Crystal record: V10FeCo (I4/mmm)

V10FeCo was derived from Nb5Fe (P4/mmm) by replacing 50% of the Fe by Co in an ordered pattern, then replacing Nb by V.

Method
VASP relaxed the cell in r2SCAN, with PBE PAW potentials (V_sv, Fe, Co), a 500 eV cutoff, Gaussian smearing of 0.1 eV. A copy was also relaxed with PBEsol (Quantum ESPRESSO) and the machine-learned potential SevenNet-0.

Computing times, on virtual CPUs of a shared Intel Xeon server
Method | k-points | One run
r2SCAN (VASP) | 7×7×7 | not given
PBEsol (Quantum ESPRESSO) | 7×7×7 | 7.6 min on 16 CPUs
SevenNet-0 | n/a | under 1 s on 1 CPU
PBEsol+DMFT (w2dynamics) | 8×8×8 | not given
One run is the wall time to compute the 12-atom cell from scratch, at fixed geometry with those k-points, plus any analysis of its bands, orbitals and charges, which differs between methods. DMFT's k-points and times are for primitive cells, which can have fewer atoms, and one run covers its bands and all the iterations of its loop.

r2SCAN tends to overstate a metal's moments. The density of states is a broadened average over interpolated bands, and can be 20% or more from the value at the Fermi level itself. The spins were started parallel, and another order may lie lower.

Structure
data_V10FeCo
_symmetry_space_group_name_H-M 'I4/mmm'
_symmetry_Int_Tables_number 139
_cell_length_a 4.168
_cell_length_b 4.168
_cell_length_c 17.752
_cell_angle_alpha 90
_cell_angle_beta 90
_cell_angle_gamma 90
loop_
_atom_site_label
_atom_site_fract_x
_atom_site_fract_y
_atom_site_fract_z
Co1 0 0 0.5
Fe1 0 0 0
V1 0 0.5 0.25
V2 0 0.5 0.0809
V3 0 0 0.334
V4 0 0 0.1654

Properties
Property | Method and value
Formation energy (eV/atom) | PBEsol gives −0.097, SevenNet-0 gives −0.079
Spin moment per atom (μB) | PBEsol gives 0.02
Volume per atom (Å³) | PBEsol gives 12.33, SevenNet-0 gives 12.94
Density of states within 0.4 eV of E_F (states/eV per atom) | PBEsol gives 1.10

Dynamical mean-field theory (PBEsol+DMFT in w2dynamics; U = 7.3 eV and J = 0.88 eV on Co d; U = 6.6 eV and J = 0.82 eV on Fe d; U = 4.9 eV and J = 0.64 eV on V d) describes the paramagnet at 600 K. Such results depend on U and J. The paramagnet is a Fermi liquid. It has a mass enhancement of 1.4 and no large unscreened d moment.

Stability
At 0 K, SevenNet-0 finds it unstable against strain.